Tetragonal TaZnAl2 from first principles

The starting structure is a calculated one from the Alexandria database (agm003169478).

r2SCAN: meta-GGA DFT (our DFT code), gave the structure
PBEsol: plane-wave DFT (our DFT code), relaxed for itself

Computing times, on virtual CPUs of a shared AMD EPYC server
Method | k-points | One run
r2SCAN (our DFT code) | 10×10×10 | 27 s on 1 CPU
PBEsol (our DFT code) | 10×10×10 | 20 s on 1 CPU
r2SCAN+rVV10 (VASP) | 10×10×10 | not given
MS1 (VASP) | 10×10×10 | not given
HSE06 (our DFT code) | 8×8×8 | 52 s on 2 CPUs
One run is the wall time to compute the 4-atom cell from scratch, at fixed geometry with those k-points, plus any analysis of its bands, orbitals and charges, which differs between methods.

The plasma energy is the unscreened one, from the bands' slopes on the Fermi surface, which was sampled on a fine grid of its own, and not on the k-mesh. It is not the plasmon's energy, which is shifted by transitions between bands. Among metals that have been measured, Drude fits to optical data mostly come within 10% of such values for simple and noble metals. They are up to about 40% lower for transition metals and their compounds, and lower still for strongly correlated ones. The mean over directions is a root mean square. Spin-orbit coupling can matter with Ta: in tests on metals with 5d elements, it lowered the plasma energy by 5% typically and 17% at most. The resistivity is only the part that phonons cause in a perfect, ordered crystal, by the Boltzmann equation with harmonic phonons and no thermal expansion. In tests, half of 74 compounds measured 1.1 to 2 times r2SCAN's value, or 1.2 to 2.1 times PBEsol's, in part from their defects. A quarter measured more, carbides often several times as much, and a few about a third less than was computed. Spin-orbit coupling is left out, and can matter with Ta: in tests with Ta, W, Re, Ir and Pt, leaving it out put the resistivity 4 to 36% low. The mean over directions is the inverse of the mean conductivity, and is near a polycrystal's value.

Tetragonal, P4/mmm (No. 123), with a = 3.970 Å, c = 3.869 Å
Al 2e (0, 1/2, 1/2)
Zn 1c (1/2, 1/2, 0)
Ta 1a (0, 0, 0)

Formation energy (eV/atom): r2SCAN gives −0.202, PBEsol gives −0.171
Volume per atom (Å³): r2SCAN gives 15.24, PBEsol gives 15.13
Resistivity from phonons at 300 K (mean over directions), in μΩ cm: r2SCAN gives 12.7, PBEsol gives 13.2
Drude plasma energy (mean over directions), in eV: r2SCAN gives 6.19, PBEsol gives 6.11

It has no band gap in r2SCAN. It has none in HSE06 either.

At 0 K, r2SCAN finds no imaginary vibration in a supercell of 144 atoms.